Crystal record: Mg2ZrSiO6 (Pmm2)

Mg2ZrSiO6 was derived from Mg2ZrTiO6 (Pmm2; itself made from PbTiO3 by substitution) by replacing Ti by Si.

We optimised the atoms and lattice with plane-wave PBEsol in GPAW, keeping the symmetry. We then ran the hybrid HSEsol (VASP) and LDA (VASP) on the result. For comparison we relaxed it with the machine-learned potential MACE-MPA-0+D3(BJ).

Computing times, on virtual CPUs of a shared server
Method | k-points | One run
PBEsol (GPAW) | 7×4×6 | 3.3 min on 6 CPUs
LDA (VASP) | 7×4×6 | not given
HSEsol (VASP) | 4×2×3 | not given
MACE-MPA-0+D3(BJ) | n/a | 1 s on 1 CPU
One run is the wall time to compute the 10-atom cell from scratch, at fixed geometry with those k-points, plus any analysis of its bands, orbitals and charges, which differs between methods.

A machine-learned potential finds that this structure, once disturbed, distorts and gains at least 221 meV per atom.

The crystal is orthorhombic (Pmm2). Its primitive cell in extended XYZ format, in Å:
10
Lattice="3.6618 0 0 0 7.0517 0 0 0 4.5986" pbc="T T T"
O 1.831 5.071 2.558
O 0 0 2.728
O 1.831 0 0.056
O 1.831 1.981 2.558
O 0 3.526 2.23
O 1.831 3.526 0.184
Mg 0 5.103 3.585
Mg 0 1.949 3.585
Si 1.831 3.526 1.822
Zr 1.831 0 1.939

Mg has 4 O at 2.08 to 2.13 Å; Zr has 5 O at 1.88 to 2.08 Å; Si has 5 O at 1.64 to 1.88 Å.

Property | Method and value
Band gap (eV) | PBEsol gives 2.38, HSEsol gives 3.90, LDA gives 2.30
Formation energy (eV/atom) | PBEsol gives −2.677, MACE-MPA-0+D3(BJ) gives −2.802
Volume per atom (Å³) | PBEsol gives 11.87, MACE-MPA-0+D3(BJ) gives 12.07
Harmonic-mean electron mass (m_e) | LDA gives 0.414

In PBEsol the gap is indirect; the valence edge is mainly O p; the conduction edge is mainly O s and Mg s. The force field rigid-ion Morse has no result, as it relaxes the parent to another structure.

At 0 K, MACE-MPA-0+D3(BJ) finds it unstable, with imaginary vibration at the zone centre (down to 128i cm⁻¹).